Trigonal Li2HfCl6 from first principles

The starting structure is a calculated one, made by putting other elements into a structure from the Materials Project or the Crystallography Open Database and relaxing it with the learned potential PET-OMat.

VASP relaxed the cell in HSE06+D3, with PBE PAW potentials (Li_sv, Cl, Hf_pv), a 520 eV cutoff, Gaussian smearing of 0.02 eV, 25% exact exchange screened at 0.2 1/Å, Pulay mixing, and energies, forces and stresses corrected to twice the k-points along each axis by r2SCAN's change. That geometry also served for the hybrid HISS (our DFT code). A copy was also relaxed with r2SCAN+D3(BJ) (our DFT code) and r2SCAN+D3(BJ)-ATM (our DFT code).

Computing times, on virtual CPUs of a shared Intel Xeon server
Method | k-points | One run
HSE06+D3 (VASP) | 3×3×3 | not given
r2SCAN+D3(BJ) (our DFT code) | 5×5×5 | 86 s on 2 CPUs
r2SCAN+D3(BJ)-ATM (our DFT code) | 5×5×5 | 55 s on 1 CPU
HISS (our DFT code) | 3×3×3 | 86 s on 1 CPU
One run is the wall time to compute the 9-atom cell from scratch, at fixed geometry with those k-points, plus any analysis of its bands, orbitals and charges, which differs between methods. Semilocal runs correct the energies, forces and stresses of HSE06+D3 (VASP) and HISS (our DFT code) for a coarse k-mesh, and a single run's time leaves them out.

HSE06+D3 (VASP): In tests on layered crystals, this functional mostly had a layer's own lattice within 1%, but put the layers 2 to 3% too far apart. HISS is a doubly range-separated hybrid on PBE, with exact exchange only at middle range. The HSE06+D3 k-mesh is coarse, which can put its gap about 0.05 eV off.

The crystal is trigonal (R-3). Its primitive cell in POSCAR format:
Li2HfCl6
1.0
3.1578 1.8232 5.9993
-3.1578 1.8232 5.9993
0 -3.6463 5.9993
Li Cl Hf
2 6 1
Direct
0.667 0.667 0.667
0.333 0.333 0.333
0.2428 0.6046 0.9222
0.7572 0.3954 0.0778
0.6046 0.9222 0.2428
0.3954 0.0778 0.7572
0.9222 0.2428 0.6046
0.0778 0.7572 0.3954
0 0 0

Li has 6 Cl at 2.56 Å; Hf has 6 Cl at 2.44 Å.

Property | HSE06+D3 | r2SCAN+D3(BJ) | r2SCAN+D3(BJ)-ATM | HISS
Band gap (eV) | 5.57 | 4.53 | 4.56 | 6.28
Formation energy (eV/atom) | n/a | −2.179 | −2.174 | n/a
Volume per atom (Å³) | 23.03 | 22.23 | 22.46 | n/a
Harmonic-mean hole mass (m_e) | n/a | 1.45 | 1.58 | 1.70

In HSE06+D3 the gap is indirect.

At 0 K, rVV10 in our DFT code finds no imaginary vibration at the zone centre.